Ca2RuTaO6 (I4/m)

This crystal was built from Ca2BiTaO6 (I4/m; itself made from SrRuO3 by substitution) by replacing Bi by Ru.

The geometry is from PBE (420 eV cutoff) under symmetry constraints. Single-point runs followed with r2SCAN. Values from the machine-learned potential MACE-MPA-0 follow a separate relaxation.

Computing times, on virtual CPUs of a shared Intel Xeon (Granite Rapids) server
Method | k-points | One run
PBE | 7×7×7 | 90 s on 1 CPU
r2SCAN | 7×7×7 | 2.4 min on 2 CPUs
MACE-MPA-0 | n/a | under 1 s on 1 CPU
One run is the wall time to compute the 10-atom cell from scratch, at fixed geometry with those k-points, plus any analysis of its bands, orbitals and charges, which differs between methods.

A machine-learned potential finds that this structure, once disturbed, distorts and gains at least 33 meV per atom. The density of states is a broadened average over interpolated bands, and can be 20% or more from the value at the Fermi level itself. PBE often misses the gap of magnetic compounds like this one. Bulk Ca2RuTaO6 was computed with parallel spins. At its relaxed geometry under PBE, the lower of two antiparallel starts ends about 30 meV per magnetic atom higher, and no other order was tried.

The crystal is tetragonal (I4/m). Its primitive cell in extended XYZ format, in Å:
10
Lattice="-2.7566 2.7566 3.9954 2.7566 -2.7566 3.9954 2.7566 2.7566 -3.9954" pbc="T T T"
O 1.746 -1.04 3.995
O 1.04 1.746 3.995
O 1.717 1.01 0
O 1.01 3.796 0
O 0 0 1.974
O 0 0 6.016
Ca 0 2.757 1.998
Ca 2.757 0 1.998
Ta 0 0 0
Ru 0 0 3.995

Property | Method and value
Formation energy (eV/atom) | PBE gives −2.429, MACE-MPA-0 gives −2.604
Spin moment per atom (μB) | PBE gives 0.10, r2SCAN gives 0.10
Volume per atom (Å³) | PBE gives 12.14, MACE-MPA-0 gives 12.29
Density of states at E_F (states/eV per atom) | PBE gives 0.40, r2SCAN gives 0.27

It has no band gap in PBE, and the states at the Fermi level are mainly Ru d and O p.

At 0 K, MACE-MPA-0 finds it unstable, with imaginary vibration at the zone centre (down to 128i cm⁻¹).